Relaxed structures: NaLiNb2O6

In NaLiNb2O6, every Nb atom was replaced by Ta or Bi. Each began in the structure of NaLiNb2O6, and the atoms and the lattice relaxed within its symmetry.

NaLiTa2O6 (R3), relaxed in PBEsol (Quantum ESPRESSO) (doubtful):
{"group": "R3", "cell": {"a": 5.329, "c": 13.699}, "sites": [["Li", "3a", 0, 0, 0.2832], ["Na", "3a", 0, 0, 0.7584], ["O", "9b", 0.0645, 0.7274, 0.5693], ["O", "9b", 0.0952, 0.3432, 0.0671], ["Ta", "3a", 0, 0, 0.4981], ["Ta", "3a", 0, 0, 0.9947]]}
